Relaxed structures: Ge2N2O

Shear strain was applied to Ge2N2O between [100] and [010]. The strain is the decrease of the right angle between them, in hundredths of a radian. Only the atoms relaxed in the strained cells.

Ge2N2O (Cmc21), relaxed in HSE06 (VASP):
{"group": "Cmc2_1", "cell": {"a": 9.35, "b": 5.784, "c": 5.127}, "sites": [["Ge", "8b", 0.176, 0.1533, 0.496], ["N", "8b", 0.2119, 0.1263, 0.8431], ["O", "4a", 0, 0.2322, 0.4208]]}

Ge2N2O (Cmc21), +1.12% shear strain between [100] and [010], relaxed in HSE06 (VASP):
{"group": "P2_1", "cell": {"a": 5.47, "b": 5.127, "c": 5.525, "beta": 116.51}, "sites": [["Ge", "2a", 0.0221, 0.4959, 0.6698], ["Ge", "2a", 0.3282, 0.996, 0.9764], ["N", "2a", 0.0852, 0.8433, 0.6611], ["N", "2a", 0.3377, 0.3431, 0.9143], ["O", "2a", 0.2328, 0.9207, 0.2316]]}

Ge2N2O (Cmc21), +1.12% shear strain between [100] and [010], relaxed in PBEsol (GPAW):
{"group": "P2_1", "cell": {"a": 5.483, "b": 5.143, "c": 5.538, "beta": 116.55}, "sites": [["Ge", "2a", 0.0174, 0.497, 0.6694], ["Ge", "2a", 0.3286, 0.9971, 0.9808], ["N", "2a", 0.0741, 0.8489, 0.6644], ["N", "2a", 0.3341, 0.349, 0.9257], ["O", "2a", 0.2511, 0.907, 0.2496]]}

Ge2N2O (Cmc21), +1.12% shear strain between [100] and [010], relaxed in r2SCAN (VASP):
{"group": "P2_1", "cell": {"a": 5.465, "b": 5.13, "c": 5.52, "beta": 116.48}, "sites": [["Ge", "2a", 0.0203, 0.4965, 0.6697], ["Ge", "2a", 0.3282, 0.9966, 0.9779], ["N", "2a", 0.0795, 0.8458, 0.6625], ["N", "2a", 0.3361, 0.3457, 0.9201], ["O", "2a", 0.2408, 0.9143, 0.2395]]}

Ge2N2O (Cmc21), +2.25% shear strain between [100] and [010], relaxed in HSE06 (VASP):
{"group": "P2_1", "cell": {"a": 5.442, "b": 5.127, "c": 5.553, "beta": 116.51}, "sites": [["Ge", "2a", 0.0212, 0.4959, 0.6687], ["Ge", "2a", 0.3272, 0.996, 0.9756], ["N", "2a", 0.085, 0.8433, 0.6606], ["N", "2a", 0.337, 0.3429, 0.9141], ["O", "2a", 0.2335, 0.9209, 0.2313]]}

Ge2N2O (Cmc21), +2.25% shear strain between [100] and [010], relaxed in PBEsol (GPAW):
{"group": "P2_1", "cell": {"a": 5.455, "b": 5.143, "c": 5.566, "beta": 116.56}, "sites": [["Ge", "2a", 0.0165, 0.4969, 0.6683], ["Ge", "2a", 0.3275, 0.9971, 0.98], ["N", "2a", 0.074, 0.8489, 0.6637], ["N", "2a", 0.3332, 0.3489, 0.9255], ["O", "2a", 0.2521, 0.9072, 0.2491]]}

Ge2N2O (Cmc21), +2.25% shear strain between [100] and [010], relaxed in r2SCAN (VASP):
{"group": "P2_1", "cell": {"a": 5.437, "b": 5.13, "c": 5.548, "beta": 116.49}, "sites": [["Ge", "2a", 0.0194, 0.4965, 0.6686], ["Ge", "2a", 0.3272, 0.9966, 0.9773], ["N", "2a", 0.0794, 0.8459, 0.662], ["N", "2a", 0.3353, 0.3457, 0.9199], ["O", "2a", 0.2418, 0.9144, 0.2392]]}

Ge2N2O (Cmc21), +3.38% shear strain between [100] and [010], relaxed in HSE06 (VASP):
{"group": "P2_1", "cell": {"a": 5.415, "b": 5.127, "c": 5.581, "beta": 116.52}, "sites": [["Ge", "2a", 0.0203, 0.4958, 0.6677], ["Ge", "2a", 0.3262, 0.996, 0.9749], ["N", "2a", 0.0848, 0.8434, 0.66], ["N", "2a", 0.3363, 0.3428, 0.9139], ["O", "2a", 0.2344, 0.9211, 0.231]]}

Ge2N2O (Cmc21), +3.38% shear strain between [100] and [010], relaxed in PBEsol (GPAW):
{"group": "P2_1", "cell": {"a": 5.427, "b": 5.143, "c": 5.594, "beta": 116.57}, "sites": [["Ge", "2a", 0.0156, 0.4968, 0.6673], ["Ge", "2a", 0.3265, 0.9971, 0.9792], ["N", "2a", 0.0739, 0.8488, 0.663], ["N", "2a", 0.3324, 0.3489, 0.9254], ["O", "2a", 0.2532, 0.9074, 0.2486]]}

Ge2N2O (Cmc21), +3.38% shear strain between [100] and [010], relaxed in r2SCAN (VASP):
{"group": "P2_1", "cell": {"a": 5.409, "b": 5.13, "c": 5.575, "beta": 116.5}, "sites": [["Ge", "2a", 0.0184, 0.4964, 0.6676], ["Ge", "2a", 0.3263, 0.9966, 0.9766], ["N", "2a", 0.0793, 0.8459, 0.6614], ["N", "2a", 0.3344, 0.3456, 0.9197], ["O", "2a", 0.2429, 0.9146, 0.239]]}
